Relaxed structures: VHf2NbO8

One point defect at a time was put into VHf2NbO8: O vacancy (site 2 of 4); O vacancy (site 4 of 4); Hf vacancy (site 2 of 2). The perfect cell has 24 atoms. Its lattice was held, and the atoms relaxed.

A neutral O vacancy (site 2 of 4) in VHf2NbO8 (Cmm2), 24-atom cell, spin-polarized, relaxed in PBEsol (VASP):
23
Lattice="6.6764 0 0 0 -6.7174 0 3.3382 3.3587 -6.2097" pbc="T T T"
O 6.752 -2.078 -6.199
Hf 6.717 0 -6.207
O 6.752 2.078 -6.199
O 4.52 -3.359 -4.641
Hf 6.467 -3.359 -4.628
Hf 3.344 0 -4.648
O 5.379 0 -4.645
O 7.997 0 -4.61
V 6.696 0 -3.154
O 6.719 -4.694 -3.064
V 3.273 -3.359 -3.051
O 6.719 -2.023 -3.064
O 3.326 -1.35 -3.004
O 3.326 1.35 -3.004
O 5.357 0 -1.651
O 4.703 -3.359 -1.599
Nb 6.67 -3.359 -1.612
O 1.367 0 -1.593
Nb 3.398 0 -1.62
O 1.985 -3.359 -1.52
Hf 6.734 0 -0.162
O 6.633 -4.68 -0.019
O 6.633 -2.038 -0.019

A neutral O vacancy (site 4 of 4) in VHf2NbO8 (Cmm2), 24-atom cell, spin-polarized, relaxed in PBEsol (VASP):
23
Lattice="6.6764 0 0 0 -6.7174 0 3.3382 3.3587 -6.2097" pbc="T T T"
Hf 6.704 0 -6.072
Hf 6.689 -3.359 -4.669
O 8.714 -3.359 -4.69
O 4.665 -3.359 -4.636
Hf 3.383 0 -4.65
O 5.385 0 -4.569
O 8.007 0 -4.621
V 3.293 -3.359 -3.176
V 6.711 0 -3.051
O 6.704 -4.684 -2.998
O 6.704 -2.033 -2.998
O 3.318 -1.356 -3.036
O 3.318 1.356 -3.036
O 4.564 -3.359 -1.59
Nb 6.457 -3.359 -1.63
O 1.372 0 -1.596
Nb 3.357 0 -1.636
O 5.346 0 -1.583
O 0.058 -4.638 -0.075
O 0.058 -2.079 -0.075
O 3.311 -5.393 -0.043
O 3.311 -1.324 -0.043
Hf 0.052 0 -0.021

A neutral Hf vacancy (site 2 of 2) in VHf2NbO8 (Cmm2), 24-atom cell, spin-polarized, relaxed in PBEsol (VASP):
23
Lattice="6.6764 0 0 0 -6.7174 0 3.3382 3.3587 -6.2097" pbc="T T T"
O 4.547 -3.293 -4.653
Hf 3.276 0.045 -4.623
O 5.414 -0.034 -4.575
O 7.904 0 -4.465
O 8.797 -3.406 -4.352
V 3.517 -3.207 -3.347
V 6.526 -0.183 -3.182
O 3.336 -1.404 -3.107
O 3.328 1.31 -3.047
O 6.775 -4.906 -2.861
O 6.697 -1.864 -2.922
O 4.643 -3.369 -1.79
O 5.368 0.025 -1.809
Nb 6.75 -3.518 -1.728
O 1.935 -3.304 -1.385
O 1.272 -0.049 -1.383
Nb 3.16 0.114 -1.42
O 3.698 -1.281 -0.265
O 3.543 -5.305 -0.202
O 6.5 -4.662 -0.055
Hf 3.485 -3.256 -0.077
O 6.508 -2.076 -0.005
Hf 6.33 -0.055 -0.005
